Relaxed structures from a DFT study of Ni on In's site in In2O3 (Ia-3)

They can include metastable forms and reference structures, such as a clean host or a free molecule. Learned potentials proposed many of the starting structures, and made any amorphous part.

A periodic cell (In31NiO48, atomic moments summing to 1 μB), relaxed in r2SCAN:
80
Lattice="0 0 -10.1568 0 10.1568 0 10.1568 0 0" pbc="T T T"
In 5.073 5.091 -10.155
In 0.049 0.039 -10.133
In 5.046 0.055 -10.134
In 7.619 7.299 -10.139
In 2.57 8.017 -10.1
O 3.584 1.359 -9.199
O 6.486 3.747 -9.189
O 1.421 6.463 -9.179
O 8.804 8.828 -9.186
O 9.196 1.433 -8.82
O 0.959 3.681 -8.828
O 6.003 6.558 -8.813
O 6.437 0.983 -8.738
O 3.73 4.126 -8.739
O 8.798 6.065 -8.723
O 4.029 8.933 -8.675
O 1.461 9.278 -8.62
In 5.028 2.504 -7.984
In 0.033 7.632 -7.943
In 2.189 5.077 -7.62
In 7.249 5.078 -7.62
Ni 2.845 10.153 -7.62
In 7.971 10.156 -7.62
In 0.034 2.522 -7.296
In 5.027 7.652 -7.254
O 1.464 0.875 -6.621
O 4.032 1.226 -6.563
O 8.799 4.091 -6.517
O 3.729 6.03 -6.5
O 6.436 9.173 -6.501
O 6.004 3.599 -6.426
O 0.96 6.473 -6.412
O 9.195 8.722 -6.42
O 8.805 1.327 -6.055
O 1.423 3.691 -6.061
O 6.487 6.408 -6.051
O 3.583 8.798 -6.042
In 2.572 2.138 -5.14
In 7.62 2.856 -5.1
In 5.073 5.065 -5.083
In 10.148 5.055 -5.082
In 2.533 7.259 -5.07
In 7.619 7.948 -5.075
In 0.05 10.116 -5.108
In 5.046 10.101 -5.106
O 6.489 1.318 -4.15
O 3.647 3.706 -4.144
O 8.733 6.411 -4.106
O 1.423 8.797 -4.07
O 0.984 1.414 -3.793
O 3.746 0.951 -3.68
O 9.178 3.641 -3.747
O 6.424 4.098 -3.668
O 1.333 6.033 -3.654
O 4.114 6.484 -3.72
O 6.046 8.717 -3.728
O 8.821 9.185 -3.658
In 5.077 2.533 -2.904
In 0.001 7.619 -2.861
In 2.203 -0.001 -2.542
In 7.272 0 -2.541
In 2.882 5.078 -2.542
In 7.953 5.077 -2.541
In 0.001 2.536 -2.224
In 5.076 7.623 -2.179
O 8.821 0.97 -1.425
O 6.047 1.437 -1.355
O 4.114 3.673 -1.363
O 1.333 4.122 -1.429
O 6.424 6.058 -1.415
O 3.745 9.204 -1.402
O 9.177 6.515 -1.336
O 0.983 8.74 -1.291
O 1.423 1.358 -1.013
O 8.734 3.744 -0.978
O 3.647 6.45 -0.939
O 6.488 8.838 -0.932
In 7.619 2.208 -0.008
In 2.533 2.897 -0.013
In 10.148 5.099 -0.002

A periodic cell (In31NiO48, atomic moments summing to 2.9 μB), relaxed in r2SCAN:
80
Lattice="0 0 -10.1568 0 10.1568 0 10.1568 0 0" pbc="T T T"
In 7.622 7.28 -10.153
In 0.035 0.016 -10.135
In 5.06 0.005 -10.129
In 2.53 2.865 -10.134
In 2.558 7.994 -10.123
O 6.488 3.732 -9.183
O 1.426 6.439 -9.187
O 8.766 8.822 -9.19
O 3.571 1.267 -9.086
O 9.192 1.428 -8.816
O 0.962 3.665 -8.817
O 6.03 6.516 -8.824
O 4.07 8.809 -8.767
O 6.423 0.973 -8.734
O 3.732 4.09 -8.73
O 8.812 6.058 -8.728
O 1.423 9.25 -8.668
In 0.029 7.638 -7.961
In 5.058 2.51 -7.947
Ni 2.865 -0.001 -7.62
In 7.967 0 -7.62
In 2.19 5.078 -7.619
In 7.266 5.077 -7.62
In 0.029 2.517 -7.279
In 5.057 7.646 -7.294
O 1.423 0.905 -6.572
O 4.07 1.347 -6.475
O 8.812 4.097 -6.511
O 3.733 6.066 -6.51
O 6.423 9.182 -6.507
O 6.03 3.64 -6.415
O 0.962 6.49 -6.423
O 9.191 8.727 -6.424
O 3.572 8.888 -6.154
O 1.427 3.716 -6.052
O 6.489 6.424 -6.057
O 8.767 1.333 -6.05
In 2.558 2.161 -5.116
In 7.622 2.874 -5.086
In 5.073 5.083 -5.08
In 10.154 5.069 -5.083
In 2.53 7.291 -5.106
In 7.616 7.96 -5.08
In 0.035 10.139 -5.105
In 5.06 10.15 -5.112
O 6.499 1.336 -4.124
O 3.65 3.73 -4.121
O 8.729 6.418 -4.113
O 1.437 8.808 -4.1
O 0.977 1.417 -3.761
O 3.743 0.959 -3.665
O 9.185 3.65 -3.74
O 6.418 4.108 -3.657
O 1.338 6.046 -3.664
O 4.097 6.518 -3.748
O 6.033 8.734 -3.747
O 8.821 9.188 -3.661
In 5.074 2.534 -2.89
In 0.003 7.619 -2.877
In 2.202 -0.001 -2.542
In 7.272 -0.001 -2.541
In 2.873 5.078 -2.541
In 7.96 5.078 -2.541
In 0.002 2.536 -2.207
In 5.074 7.621 -2.192
O 8.821 0.967 -1.421
O 1.337 4.108 -1.419
O 6.418 6.048 -1.426
O 3.743 9.197 -1.418
O 6.033 1.421 -1.336
O 4.097 3.638 -1.336
O 9.186 6.506 -1.343
O 0.976 8.738 -1.323
O 1.437 1.347 -0.983
O 8.73 3.738 -0.971
O 3.65 6.426 -0.962
O 6.5 8.819 -0.958
In 7.616 2.196 -0.002
In 5.073 5.072 -0.003
In 10.154 5.087 0

A periodic cell (In31NiO48, charge +2, atomic moments summing to 0.9 μB), relaxed in r2SCAN:
80
Lattice="0 0 -10.1568 0 10.1568 0 10.1568 0 0" pbc="T T T"
In 0.038 0.04 -10.135
In 5.076 0.036 -10.148
In 2.491 2.897 -10.146
In 7.621 7.296 -10.148
In 2.563 8.005 -10.119
O 6.48 3.743 -9.181
O 1.42 6.475 -9.171
O 8.817 8.829 -9.182
O 3.44 1.242 -9.036
O 9.187 1.429 -8.82
O 0.948 3.695 -8.824
O 5.994 6.547 -8.83
O 6.407 0.988 -8.737
O 3.721 4.064 -8.732
O 8.791 6.07 -8.722
O 4.058 8.955 -8.665
O 1.523 9.286 -8.599
In 5.062 2.522 -7.959
In 0.017 7.624 -7.934
In 7.967 0 -7.619
In 2.187 5.078 -7.619
In 7.253 5.08 -7.618
Ni 2.919 10.155 -7.621
In 0.018 2.533 -7.302
In 5.061 7.637 -7.279
O 1.52 0.869 -6.638
O 4.059 1.202 -6.578
O 8.79 4.088 -6.516
O 3.723 6.095 -6.505
O 6.406 9.17 -6.502
O 5.992 3.61 -6.407
O 0.949 6.46 -6.415
O 9.186 8.728 -6.418
O 3.438 8.916 -6.203
O 8.814 1.328 -6.057
O 1.422 3.682 -6.067
O 6.48 6.413 -6.055
In 2.562 2.152 -5.121
In 7.622 2.862 -5.09
In 10.136 5.048 -5.081
In 5.071 5.085 -5.068
In 2.49 7.261 -5.092
In 7.621 7.941 -5.073
In 0.038 10.119 -5.104
In 5.076 10.122 -5.091
O 6.497 1.324 -4.136
O 3.644 3.72 -4.135
O 8.733 6.412 -4.103
O 1.442 8.798 -4.084
O 0.986 1.402 -3.785
O 3.749 0.948 -3.703
O 9.176 3.641 -3.745
O 6.413 4.103 -3.662
O 1.323 6.035 -3.657
O 4.08 6.529 -3.747
O 6.031 8.72 -3.743
O 8.825 9.181 -3.656
In 5.077 2.54 -2.899
In 10.151 7.617 -2.855
In 2.216 0.002 -2.541
In 7.281 0.001 -2.54
In 2.873 5.079 -2.542
In 7.946 5.078 -2.541
In 10.151 2.541 -2.227
In 5.077 7.618 -2.183
O 8.827 0.978 -1.425
O 1.324 4.123 -1.425
O 6.414 6.055 -1.42
O 3.749 9.21 -1.381
O 6.031 1.436 -1.339
O 4.079 3.632 -1.335
O 9.177 6.516 -1.336
O 0.985 8.756 -1.297
O 1.444 1.359 -0.996
O 8.733 3.748 -0.976
O 3.645 6.437 -0.947
O 6.497 8.834 -0.944
In 7.621 2.216 -0.009
In 5.071 5.073 -0.012
In 10.136 5.108 0.001

A periodic cell (In31NiO48, charge +2, atomic moments summing to 2.8 μB), relaxed in r2SCAN:
80
Lattice="0 0 -10.1568 0 10.1568 0 10.1568 0 0" pbc="T T T"
In 0.025 0.038 -10.155
In 2.515 2.891 -10.152
In 7.629 7.29 -10.151
In 5.077 0.024 -10.135
In 2.562 7.993 -10.127
O 6.489 3.741 -9.18
O 1.419 6.478 -9.17
O 8.816 8.822 -9.186
O 3.543 1.276 -9.092
O 9.193 1.427 -8.825
O 0.961 3.689 -8.824
O 6.008 6.543 -8.829
O 6.421 0.98 -8.732
O 3.733 4.075 -8.729
O 8.798 6.06 -8.726
O 4.019 8.907 -8.689
O 1.479 9.303 -8.607
In 5.064 2.512 -7.953
In 0.009 7.614 -7.933
Ni 2.82 0 -7.621
In 2.194 5.079 -7.62
In 7.258 5.081 -7.617
In 7.976 10.155 -7.62
In 0.008 2.54 -7.307
In 5.065 7.641 -7.286
O 1.48 0.853 -6.632
O 4.021 1.251 -6.549
O 8.797 4.096 -6.511
O 3.733 6.079 -6.511
O 6.42 9.175 -6.508
O 6.009 3.612 -6.412
O 0.961 6.467 -6.415
O 9.191 8.727 -6.415
O 8.816 1.332 -6.056
O 1.417 3.676 -6.07
O 6.485 6.415 -6.059
O 3.541 8.879 -6.149
In 2.564 2.162 -5.112
In 7.63 2.863 -5.089
In 5.075 5.083 -5.074
In 10.148 5.057 -5.079
In 2.515 7.26 -5.088
In 7.619 7.943 -5.072
In 0.026 10.117 -5.087
In 5.078 10.134 -5.105
O 6.502 1.328 -4.14
O 3.65 3.725 -4.132
O 8.735 6.412 -4.106
O 1.449 8.804 -4.09
O 0.988 1.405 -3.787
O 3.754 0.953 -3.694
O 9.184 3.643 -3.744
O 6.421 4.102 -3.667
O 1.333 6.038 -3.657
O 4.095 6.513 -3.742
O 6.035 8.728 -3.742
O 8.825 9.175 -3.649
In 5.08 2.539 -2.898
In 0.005 7.614 -2.861
In 2.222 0.001 -2.542
In 7.276 0 -2.542
In 2.873 5.078 -2.541
In 7.951 5.08 -2.544
In 0.003 2.539 -2.224
In 5.08 7.615 -2.187
O 8.822 0.98 -1.434
O 1.33 4.114 -1.425
O 6.421 6.053 -1.417
O 3.754 9.202 -1.389
O 6.034 1.427 -1.34
O 4.093 3.642 -1.341
O 9.186 6.512 -1.338
O 0.989 8.751 -1.298
O 1.444 1.352 -0.996
O 8.733 3.747 -0.976
O 3.648 6.432 -0.952
O 6.5 8.828 -0.942
In 7.62 2.207 -0.01
In 5.074 5.074 -0.009
In 10.149 5.102 -0.002

A periodic cell (In63NiO96, charge -1, atomic moments summing to 1.9 μB), relaxed in r2SCAN:
160
Lattice="-10.1568 -10.1568 0 -10.1568 0 -10.1568 0 -10.1568 -10.1568" pbc="T T T"
O -11.54 -11.479 -19.386
O -14.263 -13.807 -18.973
O -16.58 -16.207 -18.894
In -13.033 -15.23 -17.777
In -12.308 -10.176 -17.822
In -10.161 -7.641 -17.461
In -15.227 -12.691 -17.432
O -16.576 -14.264 -16.659
O -13.882 -11.121 -16.668
O -16.207 -18.894 -16.58
O -14.264 -16.659 -16.576
O -11.115 -11.588 -16.573
O -8.812 -9.186 -16.643
O -18.894 -16.58 -16.207
O -13.809 -13.895 -16.203
O -11.586 -8.822 -16.206
In -12.691 -17.432 -15.227
In -15.236 -15.236 -15.236
In -17.777 -13.033 -15.23
In -12.691 -12.347 -15.245
In -10.16 -10.154 -15.238
In -7.618 -7.96 -15.238
O -13.807 -18.973 -14.263
O -16.659 -16.576 -14.264
O -11.584 -13.895 -14.266
O -8.733 -11.497 -14.265
O -13.813 -8.816 -14.263
O -11.121 -16.668 -13.883
O -16.203 -13.81 -13.895
O -14.266 -11.584 -13.895
O -9.19 -8.731 -13.888
O -11.127 -6.505 -13.893
O -13.895 -16.203 -13.809
O -18.973 -14.263 -13.807
O -8.816 -14.263 -13.813
O -11.499 -11.124 -13.809
O -6.42 -9.186 -13.809
In -15.23 -17.777 -13.033
In -10.159 -12.696 -13.042
In -17.432 -15.227 -12.691
In -12.347 -15.245 -12.691
In -13.043 -10.159 -12.696
In -7.963 -10.155 -12.697
In -2.853 -10.153 -12.672
In -12.353 -5.076 -12.696
In -5.076 -12.696 -12.354
In -10.158 -7.617 -12.35
In -10.176 -17.822 -12.308
In -15.245 -12.692 -12.348
O -8.822 -16.206 -11.586
O -13.894 -14.266 -11.584
O -16.573 -11.116 -11.588
O -6.426 -11.124 -11.583
O -11.498 -9.192 -11.581
O -8.816 -6.049 -11.581
O -11.479 -19.386 -11.541
O -11.124 -13.809 -11.499
O -9.191 -11.581 -11.498
O -19.385 -11.541 -11.479
O -14.265 -8.733 -11.497
O -4.108 -8.727 -11.492
O -6.05 -6.501 -11.497
O -11.127 -3.67 -11.501
O -11.588 -16.574 -11.116
O -16.668 -13.883 -11.121
O -6.504 -13.893 -11.127
O -13.809 -11.499 -11.125
O -3.67 -11.501 -11.128
O -8.732 -8.815 -11.122
O -11.582 -6.426 -11.124
In -7.641 -17.461 -10.161
In -10.154 -15.238 -10.16
In -12.696 -13.043 -10.159
In -7.616 -12.35 -10.158
In -17.822 -12.308 -10.176
In -15.238 -10.16 -10.154
In -10.156 -10.157 -10.157
In -5.075 -10.153 -10.159
In -12.697 -7.963 -10.155
In -7.617 -7.271 -10.154
In -10.159 -5.075 -10.153
In -5.078 -5.078 -10.157
In -12.672 -2.853 -10.152
In -2.491 -8.005 -10.137
O -8.731 -13.887 -9.189
O -11.581 -11.498 -9.192
O -16.643 -8.812 -9.186
O -6.505 -8.815 -9.189
O -13.809 -6.42 -9.186
O -3.646 -6.431 -9.192
O -8.725 -3.74 -9.198
O -9.186 -16.643 -8.812
O -14.263 -13.813 -8.816
O -16.205 -11.586 -8.822
O -6.048 -11.581 -8.817
O -0.928 -8.773 -8.834
O -11.122 -8.733 -8.815
O -9.189 -6.505 -8.815
O -8.834 -0.928 -8.773
O -11.497 -14.265 -8.733
O -8.815 -11.122 -8.732
O -13.888 -9.189 -8.731
O -3.74 -9.198 -8.725
O -6.419 -6.047 -8.73
O -11.492 -4.107 -8.727
In -10.155 -12.697 -7.963
In -15.238 -7.617 -7.96
In -5.069 -7.622 -7.966
In -10.137 -2.491 -8.005
In -7.96 -15.238 -7.618
In -17.46 -10.161 -7.641
In -12.35 -10.158 -7.617
In -7.271 -10.154 -7.618
In -7.966 -5.069 -7.622
In -2.882 -5.086 -7.622
In -10.154 -7.618 -7.271
In -5.083 -2.536 -7.28
O -13.893 -11.127 -6.505
O -8.815 -9.189 -6.505
O -11.497 -6.05 -6.501
O -1.34 -6.051 -6.507
O -6.418 -4.111 -6.504
O -9.187 -13.809 -6.42
O -11.124 -11.583 -6.426
O -6.047 -8.73 -6.419
O -4.11 -6.504 -6.418
O -9.193 -3.646 -6.431
O -6.5 -11.498 -6.05
O -6.506 -1.341 -6.051
O -11.581 -8.817 -6.049
O -8.73 -6.419 -6.047
O -3.654 -3.738 -6.05
In -12.696 -12.353 -5.076
In -10.153 -10.159 -5.075
In -5.078 -10.157 -5.078
In -7.622 -7.966 -5.069
In -2.536 -7.28 -5.083
In -10.157 -5.078 -5.078
In -5.078 -5.078 -5.078
In 0 -5.078 -5.078
In -7.622 -2.882 -5.086
In -5.078 0 -5.078
O -8.727 -11.492 -4.108
O -6.504 -6.418 -4.111
O -1.42 -3.734 -4.106
O -11.501 -11.127 -3.67
O -9.198 -8.725 -3.74
O -3.737 -6.05 -3.654
O -6.049 -3.655 -3.738
O -4.106 -1.42 -3.734
O -6.431 -9.192 -3.646
In -10.152 -12.672 -2.852
In -5.086 -7.622 -2.882
In -8.005 -10.137 -2.491
In -7.28 -5.083 -2.536
O -3.733 -4.106 -1.42
O -6.05 -6.507 -1.34
O -8.773 -8.835 -0.928
In -5.078 -5.078 0
Ni 0 0 0

A periodic cell (In63NiO96, charge +1), relaxed in r2SCAN:
160
Lattice="-10.1568 -10.1568 0 -10.1568 0 -10.1568 0 -10.1568 -10.1568" pbc="T T T"
O -11.411 -11.407 -19.515
O -14.248 -13.788 -18.987
O -16.585 -16.204 -18.886
In -13.032 -15.214 -17.779
In -12.309 -10.196 -17.815
In -15.237 -12.695 -17.432
In -10.125 -7.642 -17.448
O -16.579 -14.257 -16.654
O -13.878 -11.127 -16.68
O -8.807 -9.204 -16.655
O -16.205 -18.886 -16.585
O -14.257 -16.654 -16.579
O -11.119 -11.59 -16.627
O -11.573 -8.819 -16.276
O -18.886 -16.585 -16.205
O -13.816 -13.894 -16.207
In -12.695 -17.433 -15.237
In -15.239 -15.239 -15.239
In -17.78 -13.032 -15.214
In -12.7 -12.358 -15.248
In -10.157 -10.162 -15.244
In -7.608 -7.96 -15.227
O -16.654 -16.579 -14.257
O -11.584 -13.897 -14.27
O -8.739 -11.501 -14.267
O -13.803 -8.818 -14.277
O -13.788 -18.986 -14.248
O -11.126 -16.68 -13.878
O -16.207 -13.817 -13.894
O -14.27 -11.583 -13.897
O -9.19 -8.737 -13.899
O -11.125 -6.511 -13.904
O -13.893 -16.207 -13.816
O -8.819 -14.277 -13.803
O -18.987 -14.248 -13.788
O -11.503 -11.128 -13.836
O -6.409 -9.188 -13.802
In -15.214 -17.779 -13.032
In -10.159 -12.7 -13.04
In -17.433 -15.237 -12.695
In -12.358 -15.248 -12.7
In -13.041 -10.159 -12.7
In -7.961 -10.16 -12.694
In -2.865 -10.188 -12.672
In -12.353 -5.087 -12.706
In -15.248 -12.7 -12.358
In -5.086 -12.706 -12.354
In -10.153 -7.619 -12.352
In -10.195 -17.815 -12.309
O -8.818 -16.275 -11.573
O -13.897 -14.271 -11.583
O -16.627 -11.12 -11.59
O -6.414 -11.124 -11.576
O -11.498 -9.192 -11.585
O -8.813 -6.047 -11.575
O -11.128 -13.836 -11.503
O -9.192 -11.585 -11.498
O -14.267 -8.738 -11.501
O -4.038 -8.741 -11.495
O -6.036 -6.51 -11.495
O -11.11 -3.659 -11.507
O -11.407 -19.516 -11.41
O -19.516 -11.41 -11.407
O -11.59 -16.627 -11.12
O -16.679 -13.878 -11.126
O -6.511 -13.904 -11.126
O -13.836 -11.503 -11.128
O -3.659 -11.507 -11.11
O -8.728 -8.815 -11.122
O -11.576 -6.415 -11.124
In -10.162 -15.244 -10.157
In -12.7 -13.041 -10.159
In -7.619 -12.352 -10.154
In -17.815 -12.309 -10.196
In -15.244 -10.157 -10.162
In -10.157 -10.157 -10.157
In -5.069 -10.156 -10.152
In -12.695 -7.961 -10.16
In -7.613 -7.273 -10.154
In -10.152 -5.069 -10.156
In -5.078 -5.078 -10.157
In -12.672 -2.865 -10.188
In -7.642 -17.449 -10.126
In -2.498 -8.004 -10.117
O -8.737 -13.899 -9.19
O -11.585 -11.498 -9.192
O -16.655 -8.806 -9.203
O -6.478 -8.81 -9.185
O -13.802 -6.409 -9.187
O -3.634 -6.436 -9.187
O -8.724 -3.686 -9.194
O -0.798 -8.904 -8.906
O -8.907 -0.798 -8.903
O -9.203 -16.655 -8.807
O -14.278 -13.803 -8.819
O -16.275 -11.573 -8.819
O -6.046 -11.575 -8.813
O -11.122 -8.729 -8.815
O -9.186 -6.478 -8.81
O -11.501 -14.267 -8.738
O -8.815 -11.122 -8.728
O -13.899 -9.189 -8.737
O -3.686 -9.194 -8.723
O -6.416 -6.043 -8.73
O -11.495 -4.038 -8.74
In -10.16 -12.695 -7.961
In -15.227 -7.607 -7.959
In -5.066 -7.613 -7.955
In -10.118 -2.498 -8.004
In -7.96 -15.227 -7.608
In -12.352 -10.153 -7.619
In -7.272 -10.154 -7.613
In -17.448 -10.126 -7.642
In -7.956 -5.066 -7.613
In -2.881 -5.077 -7.619
In -10.154 -7.614 -7.273
In -5.099 -2.534 -7.281
O -13.904 -11.126 -6.511
O -8.81 -9.186 -6.478
O -1.327 -6.066 -6.526
O -11.495 -6.036 -6.51
O -6.42 -4.106 -6.497
O -9.188 -13.802 -6.409
O -11.123 -11.576 -6.415
O -6.043 -8.73 -6.416
O -4.106 -6.497 -6.42
O -9.188 -3.634 -6.435
O -3.659 -3.734 -6.057
O -6.526 -1.327 -6.066
O -6.51 -11.495 -6.036
O -11.575 -8.813 -6.047
O -8.73 -6.416 -6.043
In -12.706 -12.354 -5.087
In -10.156 -10.152 -5.07
In -5.078 -10.157 -5.078
In -7.614 -7.955 -5.066
In -2.534 -7.281 -5.099
In -10.157 -5.078 -5.078
In -5.074 -5.074 -5.074
In 0 -5.078 -5.078
In -7.619 -2.881 -5.076
In -5.078 0 -5.078
O -6.497 -6.42 -4.106
O -1.428 -3.728 -4.109
O -8.74 -11.495 -4.038
O -11.507 -11.109 -3.659
O -9.194 -8.723 -3.687
O -3.734 -6.057 -3.659
O -6.057 -3.66 -3.734
O -4.109 -1.427 -3.728
O -6.436 -9.187 -3.634
In -10.188 -12.671 -2.865
In -5.076 -7.619 -2.881
In -8.004 -10.117 -2.498
In -7.281 -5.099 -2.534
O -3.728 -4.109 -1.427
O -6.065 -6.526 -1.327
O -8.903 -8.906 -0.798
In -5.078 -5.078 0
Ni 0 0 0

A periodic cell (In63NiO96, atomic moments summing to 1 μB), relaxed in r2SCAN:
160
Lattice="-10.1568 -10.1568 0 -10.1568 0 -10.1568 0 -10.1568 -10.1568" pbc="T T T"
O -11.441 -11.397 -19.482
O -14.247 -13.79 -18.986
O -16.58 -16.209 -18.891
In -13.028 -15.215 -17.783
In -12.305 -10.153 -17.807
In -15.225 -12.688 -17.438
In -10.156 -7.629 -17.439
O -16.571 -14.261 -16.666
O -13.871 -11.119 -16.675
O -16.205 -18.891 -16.587
O -14.255 -16.655 -16.581
O -11.114 -11.577 -16.613
O -8.81 -9.199 -16.649
O -18.889 -16.583 -16.204
O -13.808 -13.892 -16.209
O -11.579 -8.818 -16.195
In -12.689 -12.35 -15.252
In -12.692 -17.433 -15.236
In -15.233 -15.238 -15.242
In -17.773 -13.038 -15.236
In -10.156 -10.156 -15.232
In -7.61 -7.961 -15.234
O -16.648 -16.582 -14.263
O -11.582 -13.897 -14.27
O -8.734 -11.499 -14.261
O -13.818 -8.816 -14.263
O -13.788 -18.984 -14.25
O -11.12 -16.683 -13.88
O -16.2 -13.814 -13.901
O -14.262 -11.584 -13.901
O -9.182 -8.73 -13.889
O -11.126 -6.503 -13.891
O -13.89 -16.207 -13.816
O -18.97 -14.265 -13.81
O -8.819 -14.275 -13.804
O -11.499 -11.131 -13.821
O -6.409 -9.188 -13.804
In -15.214 -17.782 -13.031
In -10.159 -12.7 -13.038
In -12.349 -15.251 -12.698
In -17.425 -15.237 -12.699
In -13.041 -10.159 -12.699
In -7.96 -10.156 -12.694
In -2.85 -10.176 -12.661
In -12.355 -5.081 -12.697
In -15.235 -12.699 -12.359
In -5.084 -12.702 -12.352
In -10.195 -17.837 -12.302
In -10.153 -7.613 -12.349
O -8.822 -16.272 -11.581
O -13.89 -14.273 -11.584
O -16.576 -11.115 -11.598
O -6.419 -11.124 -11.578
O -11.497 -9.19 -11.585
O -8.812 -6.041 -11.577
O -11.121 -13.832 -11.501
O -9.19 -11.583 -11.498
O -19.392 -11.55 -11.499
O -14.264 -8.736 -11.495
O -4.053 -8.733 -11.491
O -6.04 -6.512 -11.496
O -11.125 -3.667 -11.506
O -11.421 -19.49 -11.424
O -11.593 -16.615 -11.124
O -16.664 -13.887 -11.132
O -6.512 -13.903 -11.126
O -13.813 -11.504 -11.127
O -3.665 -11.503 -11.114
O -8.73 -8.813 -11.12
O -11.575 -6.418 -11.117
In -10.16 -15.253 -10.158
In -12.695 -13.046 -10.16
In -7.618 -12.353 -10.155
In -17.817 -12.314 -10.214
In -15.237 -10.165 -10.159
In -10.157 -10.157 -10.157
Ni 0 -10.156 -10.156
In -5.076 -10.149 -10.154
In -12.695 -7.961 -10.159
In -7.619 -7.267 -10.153
In -10.153 -5.061 -10.155
In -5.078 -5.078 -10.157
In -12.662 -2.845 -10.176
In -7.651 -17.469 -10.137
In -2.497 -8 -10.099
O -8.738 -13.896 -9.196
O -11.583 -11.5 -9.193
O -16.648 -8.811 -9.199
O -6.5 -8.81 -9.186
O -13.801 -6.41 -9.187
O -3.649 -6.426 -9.181
O -8.72 -3.699 -9.189
O -8.893 -0.823 -8.888
O -9.188 -16.647 -8.807
O -14.273 -13.802 -8.817
O -16.261 -11.58 -8.822
O -6.049 -11.578 -8.818
O -0.921 -8.765 -8.814
O -11.123 -8.731 -8.816
O -9.192 -6.481 -8.812
O -11.502 -14.273 -8.737
O -8.816 -11.123 -8.728
O -13.894 -9.19 -8.735
O -3.737 -9.198 -8.715
O -6.423 -6.041 -8.73
O -11.491 -4.042 -8.733
In -10.16 -12.7 -7.964
In -15.229 -7.611 -7.961
In -5.078 -7.614 -7.954
In -10.118 -2.476 -8.011
In -17.464 -10.137 -7.652
In -7.958 -15.233 -7.616
In -12.354 -10.158 -7.62
In -7.273 -10.155 -7.614
In -7.964 -5.062 -7.616
In -2.888 -5.077 -7.614
In -10.155 -7.613 -7.275
In -5.099 -2.532 -7.282
O -13.904 -11.126 -6.509
O -8.815 -9.183 -6.493
O -11.494 -6.039 -6.509
O -1.343 -6.049 -6.503
O -6.423 -4.107 -6.497
O -9.187 -13.81 -6.422
O -11.131 -11.583 -6.424
O -6.051 -8.73 -6.412
O -4.114 -6.5 -6.412
O -9.193 -3.63 -6.434
O -11.579 -8.814 -6.052
O -6.525 -1.33 -6.064
O -6.495 -11.498 -6.05
O -8.731 -6.416 -6.044
O -3.665 -3.732 -6.05
In -12.704 -12.353 -5.079
In -10.157 -10.158 -5.082
In -5.078 -10.157 -5.078
In -7.624 -7.964 -5.061
In -2.54 -7.276 -5.077
In -10.157 -5.078 -5.078
In -5.08 -5.076 -5.071
In 0 -5.079 -5.078
In -7.621 -2.881 -5.078
In -5.078 0 -5.078
O -8.734 -11.496 -4.119
O -6.505 -6.422 -4.104
O -1.424 -3.731 -4.109
O -11.503 -11.115 -3.664
O -9.199 -8.736 -3.7
O -6.058 -3.658 -3.732
O -4.108 -1.423 -3.726
O -6.442 -9.195 -3.638
O -3.743 -6.052 -3.647
In -10.157 -12.684 -2.874
In -5.088 -7.626 -2.876
In -8.008 -10.161 -2.506
In -7.285 -5.099 -2.531
O -3.733 -4.104 -1.422
O -6.066 -6.524 -1.328
O -8.873 -8.916 -0.831
In -5.078 -5.079 0

A periodic cell (In31NiO48, net moment 1 μB), relaxed in HSE06:
80
Lattice="0 0 -10.1568 0 10.1568 0 10.1568 0 0" pbc="T T T"
In 7.66 2.154 -10.114
In 2.505 2.851 -10.141
O 8.873 8.917 -9.337
O 3.671 1.351 -9.208
O 6.513 3.734 -9.185
O 1.423 6.456 -9.203
O 1.255 9.332 -8.897
O 9.233 1.394 -8.82
O 0.963 3.69 -8.811
O 8.811 6.108 -8.753
O 6.057 6.525 -8.836
O 4.045 8.741 -8.827
O 6.422 0.956 -8.733
O 3.728 4.106 -8.743
In 5.084 2.546 -7.965
In 0.027 7.671 -8.024
In 2.851 0.021 -7.657
In 8.008 0.006 -7.659
In 2.195 5.094 -7.623
In 7.277 5.097 -7.63
In 0 2.53 -7.29
In 5.067 7.63 -7.296
O 1.348 0.962 -6.489
O 8.814 4.114 -6.513
O 3.738 6.053 -6.511
O 9.189 8.738 -6.473
O 6.434 9.189 -6.528
O 4.102 1.421 -6.435
O 6.054 3.659 -6.425
O 0.969 6.52 -6.449
O 8.742 1.344 -6.051
O 1.421 3.729 -6.054
O 6.493 6.424 -6.065
O 3.643 8.824 -6.075
In 2.54 2.189 -5.07
In 7.618 2.877 -5.084
In -0.001 5.076 -5.087
In 5.078 5.076 -5.087
In 2.537 7.276 -5.089
In 7.615 7.962 -5.104
In 5.078 10.154 -5.087
In 10.155 10.155 -5.087
O 6.512 1.328 -4.099
O 3.662 3.727 -4.109
O 8.734 6.422 -4.119
O 1.412 8.808 -4.122
O 0.966 1.413 -3.7
O 9.187 3.631 -3.725
O 6.417 4.099 -3.663
O 1.342 6.037 -3.661
O 4.101 6.493 -3.749
O 6.054 8.73 -3.739
O 8.807 9.19 -3.684
O 3.721 0.963 -3.646
In 5.089 2.522 -2.878
In 10.155 7.621 -2.884
In 7.961 5.058 -2.55
In 2.879 5.055 -2.544
In 2.148 10.146 -2.514
In 7.304 10.131 -2.516
In 5.072 7.606 -2.209
In 10.128 2.481 -2.149
O 1.345 4.044 -1.42
O 6.428 6.046 -1.431
O 9.193 6.462 -1.362
O 0.924 8.757 -1.354
O 3.735 9.196 -1.441
O 8.899 0.821 -1.276
O 6.111 1.411 -1.347
O 4.098 3.627 -1.338
O 8.732 3.696 -0.97
O 3.643 6.418 -0.988
O 6.485 8.8 -0.966
O 1.282 1.236 -0.834
In 2.495 7.998 -0.06
In -0.001 5.076 -0.008
In 5.078 5.075 -0.009
In 7.651 7.301 -0.032
In 5.078 10.155 -0.009
Ni 10.155 10.155 -0.008
